Relaxed structures: NbMo2

Films of NbMo2 with (10-10) faces were cut to different thicknesses. Each has the bulk's composition, and bare surfaces. The in-plane lattice was held at the bulk's, and all atoms relaxed.

NbMo2 (P-3m1), relaxed in AM05 (SIESTA):
{"group": "P-3m1", "cell": {"a": 3.027, "c": 6.218}, "sites": [["Mo", "2d", "1/3", "2/3", 0.3411], ["Nb", "1a", 0, 0, 0]]}

The (10-10) surface of NbMo2 (P-3m1), 5.3 Å film, relaxed in PBEsol (GPAW) (doubtful: the cells may differ in a second way, such as a distortion that only some of them made, so their differences needn't come from the stated change):
6
Lattice="3.0298 0 0 0 6.1867 0 0 0 17.3817" pbc="T T F"
Mo 0 1.797 6.943
Nb 1.515 6.049 7.433
Mo 0 4.016 8.185
Mo 1.515 2.171 9.197
Nb 0 0.138 9.949
Mo 1.515 4.389 10.439

The (10-10) surface of NbMo2 (P-3m1), 5.3 Å film, relaxed in AM05 (SIESTA) (doubtful: the cells may differ in a second way, such as a distortion that only some of them made, so their differences needn't come from the stated change):
6
Lattice="3.027 0 0 0 6.2184 0 0 0 17.3817" pbc="T T F"
Mo 0 1.821 6.931
Nb 1.514 6.084 7.432
Mo 0 4.038 8.188
Mo 1.514 2.18 9.193
Nb 0 0.135 9.95
Mo 1.514 4.397 10.45

The (10-10) surface of NbMo2 (P-3m1), 7.9 Å film, relaxed in PBEsol (GPAW) (doubtful: the cells may differ in a second way, such as a distortion that only some of them made, so their differences needn't come from the stated change):
9
Lattice="3.0298 0 0 0 6.1867 0 0 0 20.0107" pbc="T T F"
Mo 0 1.524 7.034
Nb 1.515 5.763 7.425
Mo 0 3.79 8.348
Mo 1.515 1.946 9.252
Nb 0 0 10.005
Mo 1.515 4.241 10.759
Mo 0 2.397 11.663
Nb 1.515 0.424 12.586
Mo 0 4.663 12.977

The (10-10) surface of NbMo2 (P-3m1), 7.9 Å film, relaxed in AM05 (SIESTA) (doubtful: the cells may differ in a second way, such as a distortion that only some of them made, so their differences needn't come from the stated change):
9
Lattice="3.027 0 0 0 6.2184 0 0 0 20.0107" pbc="T T F"
Mo 0 1.544 7.044
Nb 1.514 5.784 7.435
Mo 0 3.809 8.352
Mo 1.514 1.948 9.26
Nb 0 0 10.005
Mo 1.514 4.27 10.75
Mo 0 2.41 11.658
Nb 1.514 0.434 12.576
Mo 0 4.675 12.967

The (10-10) surface of NbMo2 (P-3m1), 10.5 Å film, relaxed in PBEsol (GPAW) (doubtful: the cells may differ in a second way, such as a distortion that only some of them made, so their differences needn't come from the stated change):
12
Lattice="3.0298 0 0 0 6.1867 0 0 0 22.6397" pbc="T T F"
Mo 0 1.373 7.093
Nb 1.515 5.593 7.429
Mo 0 3.629 8.418
Mo 1.515 1.763 9.316
Nb 0 5.955 9.995
Mo 1.515 4.026 10.894
Mo 0 2.161 11.746
Nb 1.515 0.232 12.645
Mo 0 4.423 13.324
Mo 1.515 2.558 14.222
Nb 0 0.594 15.211
Mo 1.515 4.814 15.547

The (10-10) surface of NbMo2 (P-3m1), 10.5 Å film, relaxed in AM05 (SIESTA) (doubtful: the cells may differ in a second way, such as a distortion that only some of them made, so their differences needn't come from the stated change):
12
Lattice="3.027 0 0 0 6.2184 0 0 0 22.6397" pbc="T T F"
Mo 0 1.342 7.126
Nb 1.514 5.566 7.464
Mo 0 3.6 8.454
Mo 1.514 1.723 9.343
Nb 0 5.955 10.012
Mo 1.514 4.037 10.914
Mo 0 2.182 11.725
Nb 1.514 0.263 12.628
Mo 0 4.496 13.297
Mo 1.514 2.619 14.185
Nb 0 0.652 15.176
Mo 1.514 4.876 15.514

The (10-10) surface of NbMo2 (P-3m1), 13.1 Å film, relaxed in PBEsol (GPAW) (doubtful: the cells may differ in a second way, such as a distortion that only some of them made, so their differences needn't come from the stated change):
15
Lattice="3.0298 0 0 0 6.1867 0 0 0 25.2687" pbc="T T F"
Mo 0 1.13 7.212
Nb 1.515 5.336 7.519
Mo 0 3.364 8.516
Mo 1.515 1.495 9.437
Nb 0 5.675 10.063
Mo 1.515 3.775 11.024
Mo 0 1.921 11.833
Nb 1.515 0 12.634
Mo 0 4.265 13.436
Mo 1.515 2.412 14.245
Nb 0 0.512 15.206
Mo 1.515 4.692 15.832
Mo 0 2.823 16.752
Nb 1.515 0.851 17.749
Mo 0 5.057 18.057

The (10-10) surface of NbMo2 (P-3m1), 13.1 Å film, relaxed in AM05 (SIESTA) (doubtful: the cells may differ in a second way, such as a distortion that only some of them made, so their differences needn't come from the stated change):
15
Lattice="3.027 0 0 0 6.2184 0 0 0 25.2687" pbc="T T F"
Mo 0 1.125 7.23
Nb 1.514 5.338 7.541
Mo 0 3.361 8.538
Mo 1.514 1.48 9.453
Nb 0 5.689 10.081
Mo 1.514 3.782 11.035
Mo 0 1.925 11.836
Nb 1.514 0 12.634
Mo 0 4.293 13.432
Mo 1.514 2.437 14.234
Nb 0 0.529 15.188
Mo 1.514 4.738 15.815
Mo 0 2.858 16.731
Nb 1.514 0.88 17.728
Mo 0 5.094 18.039
